Relaxed structures from a DFT study of Sn on Ti's site in Pb2ZrTiO6 (R3m)

They can include metastable forms and reference structures, such as a clean host or a free molecule. Learned potentials proposed many of the starting structures, and made any amorphous part.

A periodic cell (36 O, 12 Pb, 1 Sn, 5 Ti and 6 Zr atoms), relaxed in r2SCAN:
60
Lattice="5.7339 -6.621 -4.7477 -2.867 8.2762 -4.7477 5.7339 6.621 4.7477" pbc="T T T"
O 3.089 0.097 -7.673
O 4.097 2.656 -7.682
Sn 2.87 1.656 -6.329
O 5.652 -1.67 -5.281
O 4.47 0.972 -5.298
O 2.697 3.378 -5.277
O 4.348 5.729 -5.304
O 7.211 5.907 -5.293
O 1.451 5.947 -5.246
Pb 5.773 3.303 -4.794
Pb 0.028 3.362 -4.791
Zr 5.688 0.002 -3.878
Zr 8.615 4.949 -3.883
Zr 2.89 4.956 -3.887
O 7.159 -0.971 -2.861
O 0.167 1.748 -2.854
O 5.94 1.761 -2.874
O 1.292 4.229 -2.856
O 3.015 6.728 -2.866
O 7.091 8.865 -2.86
O 4.115 9.208 -2.872
O 4.113 -0.752 -2.84
O 4.325 3.969 -2.848
O 7.033 4.23 -2.834
O 1.403 8.906 -2.827
Pb 5.9 -3.255 -2.491
Pb 8.51 1.639 -2.47
Pb 2.798 1.69 -2.451
Pb 0.094 6.59 -2.465
Pb 5.7 6.597 -2.46
Ti 2.907 -1.659 -1.5
Ti 8.643 -1.646 -1.502
Ti -0.029 3.309 -1.489
Ti 5.718 3.32 -1.496
Ti 2.872 8.286 -1.5
O 2.649 0.003 -0.563
O 8.42 0.015 -0.569
O 4.37 2.342 -0.562
O 1.499 2.596 -0.581
O 4.364 7.551 -0.572
O 4.358 12.275 -0.575
O 10.12 2.371 -0.523
O 7.221 2.605 -0.549
O 5.594 4.93 -0.532
O 7.219 7.229 -0.524
O 1.547 7.308 -0.535
O 2.725 9.906 -0.521
Pb 0.087 0.006 -0.169
Pb 5.798 -0.02 -0.06
Pb 2.8 5.001 -0.067
Pb 8.52 4.972 -0.054
Zr 2.92 1.67 0.859
Zr 8.614 1.662 0.863
Zr 5.701 6.635 0.864
O 2.896 3.414 1.887
O 8.663 3.406 1.896
O 7.118 5.594 1.892
O 4.117 5.866 1.895
O 4.327 10.593 1.902
Pb 5.87 3.352 2.273

A periodic cell (36 O, 12 Pb, 1 Sn, 5 Ti and 6 Zr atoms, charge +2), relaxed in r2SCAN:
60
Lattice="5.7339 -6.621 -4.7477 -2.867 8.2762 -4.7477 5.7339 6.621 4.7477" pbc="T T T"
O 4.075 2.597 -7.828
Sn 2.833 1.791 -6.527
O 5.727 -1.671 -5.275
O 2.721 3.407 -5.34
O 4.236 5.83 -5.287
O 7.056 5.729 -5.219
O 1.333 5.919 -5.165
O 4.104 0.906 -5.08
Pb 5.939 3.396 -4.872
O 2.614 0.66 -4.784
Zr 2.882 4.915 -3.938
Zr 8.633 5.047 -3.879
Zr 5.748 0.017 -3.826
O 7.135 3.978 -2.921
O 4.045 9.141 -2.913
O 7.17 -0.954 -2.841
O 4.179 -0.888 -2.835
O 0.243 1.63 -2.842
O 4.401 4.114 -2.829
O 1.29 4.188 -2.849
O 2.851 6.682 -2.824
O 1.369 8.934 -2.809
O 5.789 1.709 -2.727
O 8.581 6.645 -2.733
Pb 5.911 -3.172 -2.58
Pb 5.541 6.546 -2.628
Pb 0.315 6.607 -2.609
O 6.793 8.812 -2.557
Pb 2.79 1.731 -2.508
Pb 8.494 1.854 -2.526
Ti 2.92 -1.642 -1.566
Ti 8.611 -1.65 -1.468
Ti 5.729 3.33 -1.525
Ti -0.034 3.365 -1.529
Ti 2.888 8.309 -1.518
O 5.931 5.106 -0.655
O 2.683 0.059 -0.63
O 1.466 2.6 -0.565
O 4.4 7.53 -0.599
O 8.44 -0.044 -0.497
Pb 0.224 0.185 -0.49
O 10.136 2.342 -0.485
O 7.214 2.564 -0.535
O 1.37 7.449 -0.528
O 2.786 9.9 -0.545
O 4.294 12.342 -0.534
O 4.38 2.612 -0.428
Pb 5.714 10.075 -0.173
Pb 5.82 -0.036 -0.126
Pb 8.513 4.842 -0.102
Pb 2.676 4.864 -0.119
Zr 8.606 1.621 0.842
Zr 2.954 1.689 0.832
Zr 5.57 6.534 0.895
O 2.739 3.392 1.918
O 7.11 5.59 1.881
O 4.306 10.547 1.917
O 8.564 3.32 1.982
O 4.164 5.729 1.953
Pb 5.919 3.312 2.239

A periodic cell (78 O, 26 Pb, 1 Sn, 12 Ti and 13 Zr atoms), relaxed in r2SCAN:
130
Lattice="11.4679 -3.3105 4.7477 8.6009 1.6552 -9.4954 2.867 8.2762 9.4954" pbc="T T T"
O 9.864 2.58 -7.671
Sn 8.575 1.664 -6.326
O 7.13 0.681 -5.294
O 12.964 0.734 -5.291
O 10.144 0.891 -5.296
O 8.46 3.404 -5.289
Pb 11.459 3.309 -4.765
Zr 11.439 0.008 -3.858
Zr 17.16 0.024 -3.882
Zr 8.584 4.969 -3.855
O 12.912 -0.976 -2.863
O 18.595 -0.985 -2.906
O 15.596 -0.78 -2.879
O 5.806 1.769 -2.866
O 11.568 1.762 -2.86
O 17.261 1.764 -2.859
O 10.049 4.01 -2.857
O 6.989 4.21 -2.863
O 12.741 4.187 -2.867
Pb 8.565 1.656 -2.421
Pb 14.316 1.665 -2.433
Pb 11.459 6.623 -2.444
Ti 14.297 -1.64 -1.495
Ti 5.706 3.325 -1.494
Ti 11.446 3.31 -1.491
Ti 17.178 3.317 -1.492
O 2.718 0.013 -0.573
O 8.475 0.014 -0.575
O 14.224 0.016 -0.569
O 4.325 2.406 -0.564
O 10.055 2.407 -0.57
O 15.783 2.426 -0.559
O 7.196 2.572 -0.579
O 12.926 2.574 -0.563
O 11.354 4.967 -0.563
O 17.074 4.988 -0.577
O 12.91 7.372 -0.585
O 10.055 7.537 -0.57
O 18.651 2.615 -0.547
Pb 5.734 -0.013 -0.031
Pb 11.444 0.009 -0.026
Pb 17.181 0.024 -0.021
Pb 8.555 4.965 -0.03
Pb 14.315 4.96 -0.033
Zr 2.871 1.679 0.873
Zr 8.577 1.658 0.885
Zr 14.31 1.664 0.887
Zr 11.441 6.598 0.871
Zr 17.18 6.618 0.881
O 11.59 8.364 1.826
O 11.545 -1.549 1.879
O 4.3 0.687 1.893
O 10.043 0.699 1.879
O 15.771 0.698 1.889
O 6.992 0.884 1.871
O 12.732 0.881 1.871
O 2.926 3.425 1.883
O 8.666 3.414 1.872
O 14.402 3.419 1.879
O 20.14 3.43 1.883
O 7.169 5.659 1.879
O 12.915 5.666 1.883
O 18.635 5.651 1.876
O 9.869 5.834 1.887
O 15.608 5.833 1.882
Pb 8.575 -1.668 2.305
Pb 14.307 -1.644 2.304
Pb 5.733 3.328 2.312
Pb 11.444 3.307 2.314
Pb 17.2 3.323 2.31
Pb 14.367 8.233 2.317
Pb 8.502 8.276 2.315
Ti 5.704 0.01 3.254
Ti 11.446 0.007 3.257
Ti 8.573 4.981 3.255
Ti 14.309 4.965 3.256
Ti 20.047 4.968 3.257
O 10.06 -0.905 4.177
O 7.2 -0.73 4.168
O 12.934 -0.731 4.163
O 5.616 1.658 4.188
O 11.359 1.666 4.181
O 17.091 1.655 4.193
O 7.179 4.047 4.17
O 12.914 4.07 4.184
O 18.648 4.065 4.185
O 4.315 4.222 4.184
O 10.042 4.217 4.184
O 15.78 4.2 4.183
O 8.447 6.605 4.2
O 14.26 6.611 4.19
O 19.936 6.636 4.163
Pb 8.569 1.674 4.716
Pb 14.298 1.681 4.716
Pb 5.702 6.641 4.717
Pb 11.417 6.644 4.726
Pb 17.167 6.642 4.715
Zr 5.708 3.32 5.631
Zr 11.435 3.329 5.629
Zr 17.165 3.319 5.628
Zr 8.567 8.29 5.637
O 7.181 2.365 6.625
O 12.906 2.365 6.625
O 9.876 2.521 6.629
O 15.601 2.527 6.629
O 5.813 5.075 6.621
O 11.522 5.077 6.635
O 17.277 5.065 6.636
O 4.291 7.315 6.626
O 10.034 7.315 6.631
O 6.983 7.5 6.633
O 12.743 7.479 6.633
Pb 11.464 0.085 7.071
Pb 8.563 4.965 7.061
Pb 14.305 5 7.056
Ti 14.322 1.674 8.003
Ti 5.711 6.63 8
Ti 11.432 6.623 8.002
O 12.911 0.803 8.938
O 14.228 3.331 8.926
O 10.039 5.74 8.935
O 15.775 5.74 8.932
O 7.175 5.884 8.937
O 12.909 5.882 8.931
O 18.63 5.866 8.932
Pb 11.443 3.293 9.467
Zr 14.3 4.973 10.369
O 12.734 4.195 11.382
O 8.674 6.723 11.374
Pb 14.341 4.962 14.109

A periodic cell (36 O, 12 Pb, 1 Sn, 5 Ti and 6 Zr atoms), relaxed in r2SCAN:
60
Lattice="5.7339 -6.621 -4.7477 -2.867 8.2762 -4.7477 5.7339 6.621 4.7477" pbc="T T T"
O 4.233 2.441 -7.662
Sn 2.866 1.66 -6.324
O 5.757 -1.669 -5.29
O 4.367 0.792 -5.289
O 2.874 3.39 -5.291
O 1.431 5.832 -5.284
O 4.303 5.836 -5.288
O 7.168 5.789 -5.316
Pb 2.878 -1.658 -4.771
Pb 0.011 3.315 -4.763
Pb 5.731 3.317 -4.772
Zr 5.736 0.014 -3.865
Zr 8.603 4.946 -3.879
Zr 2.87 4.953 -3.871
O 4.225 -0.89 -2.853
O 7.255 -0.886 -2.859
O 5.742 1.761 -2.861
O 1.344 4.099 -2.854
O 4.395 4.1 -2.852
O 7.084 4.085 -2.857
O 2.869 6.722 -2.856
O 8.601 6.704 -2.906
O 1.514 9.041 -2.861
O 4.221 9.046 -2.857
O 7.234 9.064 -2.909
Pb 5.748 -3.233 -2.426
Pb 2.875 1.665 -2.421
Pb 8.615 1.67 -2.434
Pb 0.062 6.586 -2.42
Pb 5.681 6.597 -2.423
Ti 2.866 -1.656 -1.492
Ti 8.609 -1.647 -1.496
Ti 0.002 3.308 -1.49
Ti 5.741 3.312 -1.495
Ti 2.87 8.277 -1.498
O 2.853 0.013 -0.585
O 8.609 0.018 -0.577
O 1.433 2.466 -0.575
O 4.304 2.466 -0.571
O 7.167 2.489 -0.553
O 10.039 2.487 -0.557
O 2.863 9.933 -0.563
O 4.302 12.403 -0.564
O 5.71 4.953 -0.55
O 1.459 7.432 -0.548
O 4.277 7.435 -0.548
O 7.098 7.422 -0.538
Pb 5.738 -0.011 -0.038
Pb 2.866 4.989 -0.036
Zr 2.895 1.671 0.867
Zr 8.581 1.667 0.865
Zr 5.738 6.619 0.874
O 2.859 3.413 1.883
O 8.603 3.416 1.883
O 4.216 5.743 1.894
O 7.244 5.734 1.894
O 5.72 8.371 1.893
O 4.382 10.704 1.89
Pb 5.738 3.337 2.312
Pb 5.738 6.64 4.627

A periodic cell (78 O, 26 Pb, 1 Sn, 12 Ti and 13 Zr atoms), relaxed in r2SCAN:
130
Lattice="11.4679 -3.3105 4.7477 8.6009 1.6552 -9.4954 2.867 8.2762 9.4954" pbc="T T T"
O 9.968 2.443 -7.662
Sn 8.601 1.657 -6.321
O 7.089 0.789 -5.291
O 10.111 0.786 -5.29
O 12.932 0.808 -5.302
O 15.781 0.835 -5.323
O 8.601 3.399 -5.292
Pb 11.465 3.312 -4.761
Zr 11.473 -0.003 -3.856
Zr 17.181 0.015 -3.88
Zr 8.605 4.971 -3.855
O 12.994 -0.889 -2.858
O 15.68 -0.876 -2.864
O 18.703 -0.866 -2.914
O 5.723 1.754 -2.855
O 11.482 1.754 -2.855
O 17.199 1.761 -2.864
O 7.076 4.099 -2.857
O 10.128 4.096 -2.857
O 12.818 4.086 -2.865
Pb 8.605 1.66 -2.423
Pb 14.34 1.661 -2.424
Pb 11.474 6.629 -2.436
Ti 14.33 -1.652 -1.491
Ti 5.741 3.314 -1.496
Ti 11.472 3.305 -1.494
Ti 17.199 3.316 -1.493
O 2.866 0.006 -0.576
O 8.6 0.006 -0.57
O 14.336 0.004 -0.56
O 4.302 2.487 -0.567
O 7.175 2.48 -0.569
O 10.029 2.478 -0.569
O 12.904 2.483 -0.561
O 15.764 2.486 -0.563
O 18.634 2.518 -0.552
O 11.471 4.962 -0.567
O 17.187 4.976 -0.569
O 10.037 7.443 -0.572
O 12.896 7.443 -0.575
Pb 5.743 -0.01 -0.022
Pb 11.476 0.003 -0.023
Pb 17.207 -0.003 -0.013
Pb 8.596 4.965 -0.021
Pb 14.345 4.964 -0.027
Zr 2.892 1.67 0.868
Zr 8.603 1.654 0.889
Zr 14.337 1.658 0.886
Zr 11.47 6.596 0.87
Zr 17.209 6.616 0.881
O 11.468 8.353 1.839
O 11.472 -1.557 1.883
O 4.392 0.774 1.882
O 7.085 0.772 1.879
O 10.126 0.778 1.878
O 12.814 0.782 1.88
O 15.855 0.778 1.885
O 2.869 3.415 1.884
O 8.599 3.407 1.882
O 14.34 3.409 1.884
O 20.067 3.421 1.89
O 7.25 5.739 1.883
O 9.945 5.737 1.882
O 12.991 5.735 1.883
O 15.685 5.742 1.884
O 18.72 5.738 1.88
Pb 8.609 -1.655 2.308
Pb 14.338 -1.652 2.311
Pb 5.74 3.315 2.322
Pb 11.473 3.311 2.319
Pb 17.21 3.315 2.322
Pb 8.538 8.247 2.328
Pb 14.399 8.238 2.331
Ti 5.737 0.003 3.25
Ti 11.471 0.002 3.25
Ti 8.602 4.961 3.254
Ti 14.339 4.958 3.254
Ti 20.07 4.964 3.254
O 10.034 -0.831 4.17
O 12.908 -0.826 4.172
O 5.731 1.657 4.182
O 11.468 1.658 4.182
O 17.206 1.655 4.187
O 4.305 4.139 4.183
O 7.166 4.122 4.178
O 10.036 4.135 4.184
O 12.899 4.134 4.184
O 15.77 4.123 4.182
O 18.632 4.138 4.187
O 8.572 6.604 4.193
O 14.364 6.601 4.196
O 20.067 6.629 4.17
Pb 8.602 1.667 4.721
Pb 14.335 1.664 4.721
Pb 5.737 6.622 4.723
Pb 11.473 6.624 4.735
Pb 17.201 6.617 4.724
Zr 5.737 3.312 5.632
Zr 11.469 3.315 5.631
Zr 17.198 3.307 5.629
Zr 8.599 8.274 5.641
O 7.254 2.436 6.629
O 9.948 2.437 6.629
O 12.984 2.432 6.63
O 15.678 2.436 6.628
O 5.735 5.063 6.628
O 11.469 5.066 6.63
O 17.203 5.06 6.633
O 4.38 7.398 6.632
O 7.071 7.389 6.635
O 10.115 7.386 6.639
O 12.821 7.388 6.639
Pb 11.475 0.077 7.079
Pb 8.597 4.972 7.069
Pb 14.342 4.973 7.069
Ti 14.342 1.663 8.003
Ti 5.735 6.621 8
Ti 11.47 6.62 8.004
O 12.902 0.866 8.945
O 14.346 3.322 8.925
O 7.166 5.795 8.936
O 10.032 5.791 8.932
O 12.897 5.789 8.934
O 15.755 5.803 8.931
O 18.605 5.775 8.946
Pb 11.471 3.313 9.471
Zr 14.335 4.967 10.373
O 12.818 4.092 11.38
O 8.602 6.717 11.377
Pb 14.339 4.974 14.117

A periodic cell (36 O, 12 Pb, 1 Sn, 5 Ti and 6 Zr atoms), relaxed in HSE06:
60
Lattice="5.7339 -6.621 -4.7477 -2.867 8.2762 -4.7477 5.7339 6.621 4.7477" pbc="T T T"
O 4.195 2.517 -7.685
Sn 2.871 1.658 -6.324
O 5.743 -1.675 -5.305
O 4.399 0.826 -5.3
O 2.847 3.394 -5.29
O 1.404 5.847 -5.284
O 4.3 5.818 -5.315
O 7.161 5.832 -5.315
Pb 0.031 3.345 -4.738
Pb 5.767 3.299 -4.74
Pb 2.925 8.256 -4.747
Zr 5.696 0.001 -3.861
Zr 8.614 4.944 -3.885
Zr 2.892 4.957 -3.87
O 4.171 -0.864 -2.858
O 7.214 -0.905 -2.883
O 5.818 1.753 -2.881
O 1.342 4.129 -2.874
O 4.386 4.064 -2.865
O 7.077 4.116 -2.873
O 2.903 6.726 -2.879
O 8.658 6.699 -2.926
O 1.478 8.994 -2.865
O 7.177 9.007 -2.889
O 4.184 9.09 -2.893
Pb 5.878 -3.244 -2.429
Pb 2.787 1.69 -2.404
Pb 8.506 1.652 -2.43
Pb 0.107 6.593 -2.408
Pb 5.702 6.616 -2.412
Ti 2.907 -1.657 -1.489
Ti 8.645 -1.643 -1.488
Ti -0.034 3.314 -1.48
Ti 5.718 3.324 -1.49
Ti 2.866 8.285 -1.491
O 2.758 0.005 -0.59
O 8.536 0.017 -0.589
O 4.313 2.444 -0.586
O 1.433 2.49 -0.595
O 7.172 2.515 -0.576
O 10.054 2.461 -0.565
O 5.697 4.936 -0.561
O 1.481 7.407 -0.561
O 4.292 7.453 -0.583
O 2.837 9.919 -0.567
O 4.297 12.388 -0.585
O 7.127 7.353 -0.541
Pb 0.1 0.014 -0.119
Pb 2.816 5.007 0.001
Pb 8.529 4.984 0.006
Zr 2.921 1.673 0.864
Zr 8.608 1.668 0.868
Zr 5.701 6.641 0.87
O 2.826 3.412 1.874
O 8.556 3.417 1.874
O 7.17 5.694 1.874
O 4.167 5.766 1.882
O 5.783 8.374 1.878
O 4.385 10.682 1.874
Pb 5.864 3.361 2.313

A periodic cell (36 O, 12 Pb, 1 Sn, 5 Ti and 6 Zr atoms, charge +1, net moment 1 μB), relaxed in HSE06:
60
Lattice="5.7339 -6.621 -4.7477 -2.867 8.2762 -4.7477 5.7339 6.621 4.7477" pbc="T T T"
O 3.136 0.108 -7.695
O 4.109 2.642 -7.685
Sn 2.862 1.651 -6.34
O 5.668 -1.679 -5.278
O 4.442 0.921 -5.293
O 2.696 3.365 -5.29
O 4.362 5.703 -5.337
O 7.22 5.909 -5.339
O 1.454 5.942 -5.247
Pb 5.745 3.336 -4.779
Pb 0.002 3.351 -4.759
Pb 2.954 8.237 -4.772
Zr 5.712 0.03 -3.866
Zr 2.882 4.913 -3.89
Zr 8.629 4.987 -3.89
O 7.172 -0.967 -2.874
O 5.97 1.805 -2.891
O 4.298 3.912 -2.877
O 1.297 4.222 -2.856
O 6.929 4.428 -2.864
O 3.231 6.703 -2.892
O 7.049 8.785 -2.892
O 1.438 8.866 -2.854
O 4.101 9.253 -2.88
O 4.168 -0.774 -2.839
Pb 5.882 -3.214 -2.49
Pb 8.57 1.599 -2.434
Pb 2.789 1.686 -2.431
Pb 0.037 6.572 -2.43
Pb 5.652 6.545 -2.317
Ti 2.928 -1.65 -1.48
Ti 8.639 -1.658 -1.492
Ti -0.021 3.316 -1.467
Ti 5.694 3.276 -1.489
Ti 2.851 8.33 -1.482
O 2.693 -0.004 -0.577
O 8.437 0.012 -0.595
O 4.366 2.361 -0.569
O 1.482 2.554 -0.597
O 7.212 2.625 -0.58
O 5.527 4.949 -0.581
O 7.169 7.192 -0.606
O 1.561 7.325 -0.573
O 4.387 7.561 -0.602
O 4.35 12.305 -0.595
O 10.114 2.383 -0.537
O 2.74 9.9 -0.503
Pb 0.083 0.028 -0.158
Pb 2.809 4.981 -0.032
Pb 8.586 4.955 -0.01
Zr 2.919 1.649 0.875
Zr 8.591 1.658 0.878
Zr 5.704 6.631 0.891
O 2.929 3.399 1.862
O 8.696 3.4 1.888
O 7.148 5.621 1.865
O 4.127 5.861 1.881
O 5.864 8.372 1.874
O 4.315 10.632 1.905
Pb 5.864 3.387 2.269

A periodic cell (36 O, 12 Pb, 1 Sn, 5 Ti and 6 Zr atoms, charge +2), relaxed in HSE06:
60
Lattice="5.7339 -6.621 -4.7477 -2.867 8.2762 -4.7477 5.7339 6.621 4.7477" pbc="T T T"
O 4.112 2.576 -7.832
Sn 2.848 1.802 -6.54
O 5.744 -1.688 -5.275
O 2.771 3.405 -5.343
O 4.238 5.835 -5.289
O 7.052 5.726 -5.238
O 1.329 5.887 -5.206
O 4.106 0.866 -5.098
O 2.659 0.676 -4.815
Pb -0.028 3.428 -4.82
Pb 5.935 3.39 -4.824
Zr 2.889 4.899 -3.934
Zr 8.633 5.06 -3.865
Zr 5.739 0.03 -3.815
O 7.139 3.998 -2.918
O 1.295 4.174 -2.864
O 2.83 6.681 -2.853
O 4.063 9.108 -2.913
O 4.176 -0.902 -2.843
O 7.155 -0.949 -2.846
O 5.779 1.735 -2.772
O 4.414 4.14 -2.841
O 8.573 6.671 -2.775
O 1.391 8.95 -2.827
Pb 5.517 6.533 -2.602
Pb 0.359 6.617 -2.59
O 6.838 8.857 -2.602
Pb 5.915 -3.151 -2.538
Pb 2.764 1.71 -2.509
Pb 8.501 1.877 -2.486
Ti 2.932 -1.649 -1.547
Ti 5.716 3.324 -1.509
Ti -0.039 3.375 -1.5
Ti 2.893 8.318 -1.497
Ti 8.616 -1.641 -1.441
O 2.693 0.044 -0.636
O 7.192 2.546 -0.552
O 1.436 2.556 -0.592
O 5.896 5.083 -0.648
O 4.374 7.498 -0.613
O 8.453 -0.051 -0.502
Pb 0.255 0.186 -0.458
O 10.105 2.368 -0.518
O 4.369 2.592 -0.467
O 1.378 7.438 -0.543
O 2.806 9.886 -0.546
O 4.278 12.357 -0.545
Pb 5.825 -0.029 -0.085
Pb 8.499 4.85 -0.052
Pb 2.671 4.877 -0.063
Zr 2.96 1.696 0.838
Zr 8.601 1.621 0.856
Zr 5.547 6.517 0.904
O 5.947 8.261 1.841
O 8.521 3.34 1.947
O 2.728 3.397 1.89
O 7.102 5.619 1.872
O 4.32 10.571 1.903
O 4.144 5.723 1.952
Pb 5.937 3.322 2.277

A periodic cell (36 O, 12 Pb, 1 Sn, 5 Ti and 6 Zr atoms, charge +2), relaxed in DD-RSH-CAM:
60
Lattice="5.7339 -6.621 -4.7477 -2.867 8.2762 -4.7477 5.7339 6.621 4.7477" pbc="T T T"
O 4.182 2.517 -7.835
Sn 2.883 1.815 -6.549
O 5.789 -1.717 -5.256
O 2.875 3.402 -5.337
O 4.223 5.86 -5.301
O 7.036 5.723 -5.229
O 1.339 5.864 -5.234
O 4.151 0.817 -5.143
O 2.716 0.681 -4.848
Pb 5.912 3.394 -4.793
Zr 2.869 4.887 -3.94
Zr 8.622 5.089 -3.865
Zr 5.723 0.037 -3.796
O 7.16 4.002 -2.909
O 1.31 4.152 -2.856
O 4.456 4.21 -2.854
O 2.829 6.681 -2.875
O 4.091 9.097 -2.902
O 4.173 -0.901 -2.842
O 7.149 -0.94 -2.841
O 5.745 1.758 -2.799
O 8.58 6.703 -2.81
O 1.419 8.954 -2.831
O 6.956 8.967 -2.686
Pb 5.464 6.481 -2.551
Pb 0.36 6.626 -2.56
Pb 5.934 -3.136 -2.499
Pb 2.728 1.655 -2.511
Pb 8.497 1.913 -2.459
Ti 2.937 -1.669 -1.532
Ti 5.701 3.315 -1.501
Ti -0.046 3.374 -1.481
Ti 2.88 8.329 -1.497
Ti 8.614 -1.624 -1.42
O 2.711 0.019 -0.632
O 10.053 2.412 -0.57
O 1.382 2.457 -0.622
O 7.153 2.534 -0.574
O 5.87 5.061 -0.625
O 1.375 7.429 -0.555
O 4.332 7.46 -0.614
O 2.832 9.879 -0.555
O 4.252 12.399 -0.569
O 8.443 -0.045 -0.494
O 4.333 2.596 -0.506
Pb 0.301 0.171 -0.38
Pb 5.851 -0.045 -0.062
Pb 2.649 4.907 -0.023
Pb 8.474 4.865 -0.031
Pb 5.666 9.965 0.022
Zr 2.989 1.701 0.836
Zr 8.602 1.624 0.861
Zr 5.512 6.493 0.923
O 5.911 8.288 1.743
O 2.696 3.389 1.872
O 8.456 3.375 1.916
O 7.103 5.68 1.864
O 4.344 10.604 1.879
O 4.116 5.705 1.969
Pb 5.963 3.322 2.308

A periodic cell (36 O, 12 Pb, 1 Sn, 5 Ti and 6 Zr atoms), relaxed in DD-RSH-CAM:
60
Lattice="5.7339 -6.621 -4.7477 -2.867 8.2762 -4.7477 5.7339 6.621 4.7477" pbc="T T T"
O 4.221 2.471 -7.691
Sn 2.872 1.657 -6.321
O 5.772 -1.677 -5.32
O 4.386 0.795 -5.308
O 2.885 3.402 -5.306
O 1.393 5.832 -5.295
O 4.294 5.843 -5.324
O 7.15 5.815 -5.324
Pb 0.032 3.347 -4.717
Pb 5.772 3.297 -4.719
Pb 2.933 8.252 -4.727
Zr 5.686 -0.004 -3.856
Zr 8.613 4.945 -3.881
Zr 2.895 4.955 -3.867
O 4.18 -0.891 -2.863
O 7.226 -0.879 -2.892
O 5.781 1.75 -2.887
O 1.362 4.1 -2.883
O 4.405 4.088 -2.873
O 7.097 4.081 -2.883
O 2.877 6.724 -2.885
O 8.616 6.701 -2.93
O 1.507 9.026 -2.874
O 7.213 9.045 -2.905
O 4.211 9.054 -2.896
Pb 5.887 -3.249 -2.404
Pb 2.78 1.687 -2.381
Pb 8.495 1.651 -2.405
Pb 0.104 6.59 -2.379
Pb 5.698 6.616 -2.382
Ti 2.91 -1.654 -1.488
Ti 8.648 -1.642 -1.488
Ti -0.037 3.311 -1.482
Ti 5.713 3.321 -1.491
Ti 2.869 8.288 -1.492
O 2.789 0.004 -0.598
O 8.562 0.015 -0.597
O 1.411 2.466 -0.604
O 4.292 2.472 -0.597
O 7.151 2.491 -0.585
O 10.032 2.494 -0.578
O 5.726 4.933 -0.575
O 1.469 7.434 -0.575
O 4.274 7.43 -0.589
O 7.101 7.384 -0.555
O 2.871 9.921 -0.579
O 4.288 12.418 -0.592
Pb 0.107 0.008 -0.086
Pb 2.805 5.009 0.02
Pb 8.512 4.981 0.028
Zr 2.927 1.673 0.873
Zr 8.614 1.668 0.873
Zr 5.695 6.644 0.877
O 2.79 3.41 1.872
O 8.517 3.416 1.869
O 4.177 5.739 1.875
O 7.182 5.722 1.863
O 5.747 8.377 1.872
O 4.406 10.714 1.865
Pb 5.867 3.366 2.338

A periodic cell (36 O, 12 Pb, 6 Ti and 6 Zr atoms), relaxed in DD-RSH-CAM:
60
Lattice="5.7339 -6.621 -4.7477 -2.867 8.2762 -4.7477 5.7339 6.621 4.7477" pbc="T T T"
O 4.238 2.459 -7.644
Ti 2.834 1.628 -6.225
O 5.721 -1.667 -5.321
O 4.315 0.838 -5.335
O 2.88 3.3 -5.336
O 1.436 5.818 -5.312
O 4.322 5.772 -5.337
O 7.162 5.818 -5.307
Pb 5.736 3.319 -4.728
Pb 2.953 8.244 -4.727
Pb -2.789 8.292 -4.721
Zr 5.702 -0.001 -3.853
Zr 2.854 4.938 -3.87
Zr 8.602 4.971 -3.853
O 4.173 -0.869 -2.876
O 7.211 -0.889 -2.893
O 5.769 1.753 -2.877
O 1.362 4.077 -2.87
O 4.396 4.088 -2.891
O 7.087 4.095 -2.881
O 2.977 6.698 -2.895
O 8.682 6.722 -2.878
O 1.513 8.986 -2.866
O 7.274 9.035 -2.867
O 4.211 9.086 -2.882
Pb 5.871 -3.339 -2.404
Pb 8.551 1.637 -2.381
Pb 2.78 1.67 -2.384
Pb 5.613 6.547 -2.415
Pb -0.036 6.656 -2.376
Ti 2.92 -1.651 -1.483
Ti 8.646 -1.674 -1.487
Ti -0.021 3.316 -1.479
Ti 5.722 3.285 -1.482
Ti 2.854 8.295 -1.478
O 2.822 -0.012 -0.582
O 8.546 -0.005 -0.58
O 1.426 2.494 -0.577
O 4.307 2.474 -0.577
O 7.154 2.503 -0.572
O 10.049 2.468 -0.57
O 5.713 4.96 -0.59
O 1.463 7.422 -0.573
O 4.312 7.461 -0.583
O 2.874 9.906 -0.564
O 4.323 12.393 -0.58
O 7.214 7.43 -0.541
Pb 2.816 4.979 0.024
Pb 8.557 4.956 0.017
Pb 5.713 9.919 0.029
Zr 8.645 1.635 0.899
Zr 2.92 1.652 0.893
Zr 5.704 6.617 0.883
O 2.832 3.404 1.87
O 8.561 3.398 1.872
O 7.196 5.693 1.861
O 4.181 5.754 1.876
O 5.761 8.364 1.87
O 4.387 10.687 1.868
Pb 5.916 3.357 2.338

A periodic cell (36 O, 12 Pb, 1 Sn, 5 Ti and 6 Zr atoms, charge +2), relaxed in HSE06:
60
Lattice="5.7339 -6.621 -4.7477 -2.867 8.2762 -4.7477 5.7339 6.621 4.7477" pbc="T T T"
O 4.165 2.513 -7.829
Sn 2.865 1.806 -6.537
O 2.855 3.399 -5.325
O 4.219 5.86 -5.296
O 5.765 -1.712 -5.25
O 7.032 5.721 -5.226
O 1.33 5.873 -5.212
O 4.132 0.822 -5.13
O 2.685 0.669 -4.821
Pb 5.888 3.399 -4.804
Zr 2.861 4.899 -3.933
Zr 8.62 5.062 -3.87
Zr 5.729 0.032 -3.805
O 7.155 3.984 -2.91
O 4.445 4.197 -2.855
O 2.838 6.691 -2.864
O 4.071 9.116 -2.91
O 4.179 -0.907 -2.839
O 7.157 -0.937 -2.84
O 5.739 1.75 -2.783
O 1.311 4.168 -2.838
O 8.552 6.685 -2.793
O 1.401 8.957 -2.817
Pb 5.491 6.492 -2.593
Pb 0.349 6.638 -2.584
O 6.905 8.933 -2.64
Pb 5.93 -3.14 -2.532
Pb 2.747 1.677 -2.514
Pb 8.511 1.895 -2.485
Ti 2.933 -1.663 -1.538
Ti 5.712 3.316 -1.502
Ti -0.033 3.37 -1.48
Ti 2.887 8.328 -1.501
Ti 8.61 -1.63 -1.431
O 2.721 0.033 -0.628
O 10.065 2.393 -0.554
O 1.399 2.485 -0.601
O 7.165 2.54 -0.56
O 5.903 5.082 -0.64
O 4.359 7.483 -0.613
O 4.245 12.418 -0.553
O 8.451 -0.045 -0.493
O 4.34 2.616 -0.483
O 1.375 7.429 -0.547
O 2.841 9.888 -0.547
Pb 0.295 0.134 -0.409
Pb 5.841 -0.054 -0.09
Pb 2.667 4.914 -0.054
Pb 8.499 4.853 -0.058
Pb 5.669 9.972 -0.017
Zr 2.975 1.704 0.835
Zr 8.6 1.622 0.855
Zr 5.542 6.501 0.91
O 5.938 8.291 1.757
O 2.695 3.393 1.889
O 8.471 3.365 1.928
O 7.109 5.67 1.881
O 4.334 10.587 1.885
O 4.133 5.709 1.954
Pb 5.958 3.316 2.282
